Relaxed structures: In2GaN3

In In2GaN3, one Ga atom in 6 (site 1 of 2) was replaced by Zn, Cd or Sn. All runs used one cell of 36 atoms, in which the atoms and the lattice relaxed.

In2GaN3 (P3m1), relaxed in PBEsol (Quantum ESPRESSO):
{"group": "P3m1", "cell": {"a": 3.408, "c": 16.718}, "sites": [["Ga", "1a", 0, 0, 0.8231], ["Ga", "1b", "1/3", "2/3", 0.6731], ["In", "1a", 0, 0, 0.1617], ["In", "1a", 0, 0, 0.5117], ["In", "1b", "1/3", "2/3", 0.3367], ["In", "1b", "1/3", "2/3", 0.9868], ["N", "1a", 0, 0, 0.0336], ["N", "1a", 0, 0, 0.3835], ["N", "1a", 0, 0, 0.7066], ["N", "1b", "1/3", "2/3", 0.2086], ["N", "1b", "1/3", "2/3", 0.5576], ["N", "1b", "1/3", "2/3", 0.857]]}

Zn substituting for Ga (site 1 of 2) in In2GaN3 (P3m1), 1 in 6, relaxed in PBEsol (Quantum ESPRESSO):
{"group": "P31m", "cell": {"a": 5.915, "c": 16.636}, "sites": [["Ga", "2b", "1/3", "2/3", 0.1758], ["Ga", "3c", 0, 0.6682, 0.3249], ["In", "1a", 0, 0, 0.4867], ["In", "1a", 0, 0, 0.8392], ["In", "2b", "1/3", "2/3", 0.4873], ["In", "2b", "1/3", "2/3", 0.8385], ["In", "3c", 0, 0.666, 0.0151], ["In", "3c", 0, 0.6671, 0.6629], ["N", "1a", 0, 0, 0.2969], ["N", "1a", 0, 0, 0.6161], ["N", "1a", 0, 0, 0.9675], ["N", "2b", "1/3", "2/3", 0.2941], ["N", "2b", "1/3", "2/3", 0.6165], ["N", "2b", "1/3", "2/3", 0.9665], ["N", "3c", 0, 0.653, 0.1436], ["N", "3c", 0, 0.6661, 0.4424], ["N", "3c", 0, 0.667, 0.7916], ["Zn", "1a", 0, 0, 0.1748]]}

Cd substituting for Ga (site 1 of 2) in In2GaN3 (P3m1), 1 in 6, relaxed in PBEsol (Quantum ESPRESSO):
{"group": "P31m", "cell": {"a": 5.948, "c": 16.684}, "sites": [["Cd", "1a", 0, 0, 0.1709], ["Ga", "2b", "1/3", "2/3", 0.176], ["Ga", "3c", 0, 0.6655, 0.3276], ["In", "1a", 0, 0, 0.486], ["In", "1a", 0, 0, 0.8398], ["In", "2b", "1/3", "2/3", 0.4894], ["In", "2b", "1/3", "2/3", 0.8362], ["In", "3c", 0, 0.6614, 0.0126], ["In", "3c", 0, 0.6688, 0.6628], ["N", "1a", 0, 0, 0.3049], ["N", "1a", 0, 0, 0.6156], ["N", "1a", 0, 0, 0.9688], ["N", "2b", "1/3", "2/3", 0.2947], ["N", "2b", "1/3", "2/3", 0.6182], ["N", "2b", "1/3", "2/3", 0.9637], ["N", "3c", 0, 0.6269, 0.1402], ["N", "3c", 0, 0.6636, 0.4447], ["N", "3c", 0, 0.6689, 0.7913]]}

Sn substituting for Ga (site 1 of 2) in In2GaN3 (P3m1), 1 in 6, relaxed in PBEsol (Quantum ESPRESSO):
{"group": "P31m", "cell": {"a": 5.947, "c": 16.812}, "sites": [["Ga", "2b", "1/3", "2/3", 0.1777], ["Ga", "3c", 0, 0.6609, 0.3305], ["In", "1a", 0, 0, 0.4893], ["In", "1a", 0, 0, 0.8377], ["In", "2b", "1/3", "2/3", 0.4909], ["In", "2b", "1/3", "2/3", 0.8354], ["In", "3c", 0, 0.6628, 0.0089], ["In", "3c", 0, 0.6678, 0.6634], ["N", "1a", 0, 0, 0.2979], ["N", "1a", 0, 0, 0.6165], ["N", "1a", 0, 0, 0.9675], ["N", "2b", "1/3", "2/3", 0.2941], ["N", "2b", "1/3", "2/3", 0.6179], ["N", "2b", "1/3", "2/3", 0.964], ["N", "3c", 0, 0.6492, 0.1408], ["N", "3c", 0, 0.6654, 0.4443], ["N", "3c", 0, 0.6681, 0.7912], ["Sn", "1a", 0, 0, 0.1736]]}
